Computed properties of GeGaSb3Te7 (P3m1)

This crystal was built from GeBiSb3Te7 (P3m1; itself made from GeSb4Te7 by substitution) by replacing Bi by Ga.

How was it computed?
Structure relaxed by rev-vdW-DF2 in the program VASP. Also run on that structure: r2SCAN (VASP).

Computing times, on virtual CPUs of a shared server
Method | k-points | One run
rev-vdW-DF2 (VASP) | 8×8×1 | 93 s on 6 CPUs
r2SCAN (VASP) | 8×8×1 | 30 min on 1 CPU
HSEsol (VASP) | 5×5×1 | 7.5 min on 6 CPUs
One run is the wall time to compute the 12-atom cell from scratch, at fixed geometry with those k-points, plus any analysis of its bands, orbitals and charges, which differs between methods.

The density of states is a broadened average over interpolated bands, and can be 20% or more from the value at the Fermi level itself.

Where are the atoms?
The crystal is trigonal (P3m1). Its primitive cell in fractional coordinates:
a, b, c = 4.245, 4.245, 23.375 Å; α, β, γ = 90°, 90°, 120°
Ge 0 0 0.5022
Sb 0.3333 0.6667 0.0759
Sb 0.6667 0.3333 0.6626
Sb 0.3333 0.6667 0.3419
Te 0.6667 0.3333 0.1513
Te 0.3333 0.6667 0.8547
Te 0 0 0.2668
Te 0.3333 0.6667 0.5743
Te 0.6667 0.3333 0.4287
Te 0 0 0.9915
Te 0 0 0.7372
Ga 0.6667 0.3333 0.9129

What does the calculation predict?
Property | Method and value
Formation energy (eV/atom) | rev-vdW-DF2 gives −0.127
Volume per atom (Å³) | rev-vdW-DF2 gives 30.41
Density of states within 0.4 eV of E_F (states/eV per atom) | rev-vdW-DF2 gives 0.28, r2SCAN gives 0.23

It has no band gap in rev-vdW-DF2.